Relaxed structures: InGa3As3Sb

The amount of C in InGa3As3Sb was varied, by putting it in place of one As atom (next to 2 Ga and 2 In) in cells of 48, 32 and 16 atoms. In each cell the atoms and the lattice relaxed.

C substituting for As (next to 2 Ga and 2 In) in InGa3As3Sb (Cm), 5.56% C, relaxed in PBEsol:
48
Lattice="5.6032 6.1707 7.0853 5.6032 -6.1707 7.0853 8.0445 6.1707 -7.0461" pbc="T T T"
In 7.367 4.411 -3.81
As 9.926 4.142 -3.123
As 9.926 8.199 -3.123
Ga 10.431 6.171 -1.771
Ga 10.389 2.104 -1.74
Sb 6.228 4.103 -1.288
Ga 6.887 6.171 0.122
Ga 6.951 2.058 0.156
Ga 13.692 4.116 0.158
Ga 13.692 8.225 0.158
As 2.314 0 0.499
Ga 13.431 0 0.463
As 9.372 2.005 0.543
As 9.308 6.171 0.481
Ga 3.088 2.025 1.744
Ga 9.954 4.116 1.74
Ga 9.954 8.226 1.74
Ga 10.36 0 1.818
C 12.341 0 2.115
As 5.523 2.073 2.112
As 12.36 4.067 2.168
As 12.36 8.275 2.168
In 12.97 1.76 3.276
In 6.378 0 3.421
In 6.268 4.128 3.508
In 13.068 6.171 3.52
As 8.941 0 3.953
As 8.828 4.109 3.993
As 15.625 6.171 4.027
As 8.828 8.233 3.993
Ga 15.992 4.067 5.345
Ga 9.249 -2.047 5.358
Ga 9.249 2.047 5.358
Ga 9.131 6.171 5.376
Sb 4.96 0 5.791
Sb 11.831 2.068 5.798
Sb 4.898 -4.156 5.891
Sb 4.898 4.156 5.891
Sb 11.71 6.171 5.91
Ga 12.555 4.113 7.241
As 8.072 -2.066 7.567
As 8.072 2.066 7.567
As 14.975 4.165 7.628
Ga 8.692 0 8.833
Ga 8.691 4.146 8.829
As 11.121 0 9.192
As 11.126 4.098 9.197
In 11.871 2.043 10.593

C substituting for As (next to 2 Ga and 2 In) in InGa3As3Sb (Cm), 8.33% C, relaxed in PBEsol:
32
Lattice="6.8098 -6.1316 0.0255 5.597 2.0428 7.0533 -8.0233 -2.0456 7.0055" pbc="T T T"
Ga 0.029 0 0.097
Ga 3.079 -2.068 1.753
As 5.506 -6.173 2.134
In -0.664 -2.334 3.226
In 6.284 -4.095 3.483
As 1.873 -6.12 3.913
As 1.887 -2.078 3.931
As 8.832 -4.067 3.979
Ga 2.394 -4.119 5.281
Ga -4.462 -2.031 5.258
Ga 2.366 -0.019 5.275
Sb -1.877 -2.031 5.708
Sb 4.928 -0.083 5.832
Sb 4.944 -4.061 5.879
Ga -1.098 -4.047 7.16
Ga -1.077 -0.041 7.167
As 1.327 -4.029 7.537
As -5.581 -2.058 7.484
Ga 5.418 -2.053 7.499
As 1.34 -0.051 7.547
As 7.926 -2.044 7.566
Ga 1.91 -6.132 8.735
Ga 8.692 -4.071 8.789
Ga 2.318 -2.046 8.816
As -2.516 -4.083 9.109
C 4.295 -2.048 9.122
As 4.321 -6.093 9.154
In 4.912 -3.802 10.295
In -1.687 -2.034 10.472
As 0.875 -2.044 10.934
Ga 1.132 -4.056 12.383
Sb 3.723 -4.049 12.802

C substituting for As (next to 2 Ga and 2 In) in InGa3As3Sb (Cm), 16.7% C, relaxed in PBEsol:
16
Lattice="-6.714 2.0112 -0.0379 -0.0004 8.0435 -0.0002 1.182 -4.0216 -6.9741" pbc="T T T"
Ga -5.437 6.058 -6.856
As -3.033 -1.955 -6.498
Ga 1.074 -0.006 -6.531
As -3.149 1.943 -6.469
Ga -2.467 4.006 -5.309
Ga -2.063 0.016 -5.22
C -0.085 -0.007 -4.927
As -0.087 4.019 -4.849
In 0.559 1.741 -3.756
In 0.579 -1.746 -3.746
As -3.571 0.012 -3.18
As -3.634 4.006 -3.114
Ga -3.176 1.986 -1.765
Ga -3.269 6.058 -1.745
Sb -0.632 2.065 -1.266
Sb -0.668 5.994 -1.252
